Relaxed structures: Mg2As2O7

Biaxial strain was applied to Mg2As2O7 in the (001) plane. Positive strain is tensile. The atoms and the rest of the lattice relaxed, so that the only stress is the imposed one.

Mg2As2O7 (C2/m), -2% biaxial strain in the (001) plane, relaxed in PBE (VASP):
{"group": "C2/m", "cell": {"a": 6.482, "b": 8.502, "c": 4.909, "beta": 102.23}, "sites": [["As", "4i", 0.2415, 0, 0.9006], ["Mg", "4h", 0, 0.3093, 0.5], ["O", "2a", 0, 0, 0], ["O", "4i", 0.0922, 0.5, 0.7759], ["O", "8j", 0.2366, 0.1677, 0.7096]]}

Mg2As2O7 (C2/m), -1% biaxial strain in the (001) plane, relaxed in PBE (VASP):
{"group": "C2/m", "cell": {"a": 6.548, "b": 8.588, "c": 4.875, "beta": 102.77}, "sites": [["As", "4i", 0.2389, 0, 0.8999], ["Mg", "4h", 0, 0.3101, 0.5], ["O", "2a", 0, 0, 0], ["O", "4i", 0.0933, 0.5, 0.7748], ["O", "8j", 0.2354, 0.1662, 0.7082]]}

Mg2As2O7 (C2/m), +1% biaxial strain in the (001) plane, relaxed in PBE (VASP):
{"group": "C2/m", "cell": {"a": 6.68, "b": 8.762, "c": 4.81, "beta": 103.77}, "sites": [["As", "4i", 0.2337, 0, 0.8979], ["Mg", "4h", 0, 0.3115, 0.5], ["O", "2a", 0, 0, 0], ["O", "4i", 0.0955, 0.5, 0.7733], ["O", "8j", 0.2324, 0.1635, 0.705]]}

Mg2As2O7 (C2/m), +2% biaxial strain in the (001) plane, relaxed in PBE (VASP):
{"group": "C2/m", "cell": {"a": 6.747, "b": 8.849, "c": 4.779, "beta": 104.24}, "sites": [["As", "4i", 0.2312, 0, 0.8967], ["Mg", "4h", 0, 0.3121, 0.5], ["O", "2a", 0, 0, 0], ["O", "4i", 0.0965, 0.5, 0.7728], ["O", "8j", 0.2307, 0.1622, 0.7033]]}

Mg2As2O7 (C2/m), +2% biaxial strain in the (001) plane, other dimensions held, relaxed in PBE (VASP):
{"group": "C2/m", "cell": {"a": 6.747, "b": 8.849, "c": 4.847, "beta": 103.54}, "sites": [["As", "4i", 0.2325, 0, 0.8983], ["Mg", "4h", 0, 0.312, 0.5], ["O", "2a", 0, 0, 0], ["O", "4i", 0.098, 0.5, 0.7752], ["O", "8j", 0.2318, 0.1619, 0.7049]]}
